Crystal record: NbSn2PtTe8 (P3m1)

This crystal was modelled from TaSn2PtSe8 (P3m1; itself made from SnSe2 by substitution) by replacing Se by Te, then replacing Ta by Nb.

We optimised the atoms and lattice with plane-wave rev-vdW-DF2 in VASP, keeping the symmetry. We then ran the hybrid HSE06 (VASP) and r2SCAN+rVV10 (VASP) on the result.

Computing times, on virtual CPUs of a shared AMD EPYC server
Method | k-points | One run
rev-vdW-DF2 (VASP) | 9×9×1 | not given
r2SCAN+rVV10 (VASP) | 9×9×1 | not given
HSE06 (VASP) | 8×8×1 | not given
PBEsol+DMFT (w2dynamics) | 10×10×2 | 18 min on 8 CPUs
One run is the wall time to compute the 12-atom cell from scratch, at fixed geometry with those k-points, plus any analysis of its bands, orbitals and charges, which differs between methods. HSE06 (VASP) takes its exact exchange from every second k-point along each axis. DMFT's k-points and times are for primitive cells, which can have fewer atoms, and one run covers its bands and all the iterations of its loop.

A machine-learned potential finds that this structure, once disturbed, distorts and gains at least 7 meV per atom. HSE06 tends to make a metal's bands too wide and its moments too large, so a GGA is often nearer to measurement. The density of states is a broadened average over interpolated bands, and can be 20% or more from the value at the Fermi level itself.

The crystal is trigonal (P3m1). Its primitive cell in fractional coordinates:
a, b, c = 4.013, 4.013, 24.683 Å; α, β, γ = 90°, 90°, 120°
Te 0.6667 0.3333 0.1735
Te 0.3333 0.6667 0.0638
Te 0.6667 0.3333 0.444
Te 0.3333 0.6667 0.3252
Te 0.6667 0.3333 0.6943
Te 0.3333 0.6667 0.581
Te 0.6667 0.3333 0.9102
Te 0.3333 0.6667 0.807
Sn 0 0 0.9879
Sn 0 0 0.2506
Nb 0 0 0.5124
Pt 0 0 0.7501

Property | Method and value
Formation energy (eV/atom) | rev-vdW-DF2 gives −0.212
Volume per atom (Å³) | rev-vdW-DF2 gives 28.68
Density of states within 0.4 eV of E_F (states/eV per atom) | rev-vdW-DF2 gives 0.59, HSE06 gives 0.41, r2SCAN+rVV10 gives 0.51

It has no band gap in rev-vdW-DF2, and the states at the Fermi level are mainly Te p and Nb d. It has none in HSE06 either. Dynamical mean-field theory (PBEsol+DMFT in w2dynamics; U = 3 eV and J = 0.48 eV on Nb d; a static U of 2 eV on Te p) describes the paramagnet at 600 K. Such results depend on U and J, and some true Mott insulators stay metals. The paramagnet is a Fermi liquid. It has a mass enhancement of 1.1 and no large unscreened d moment.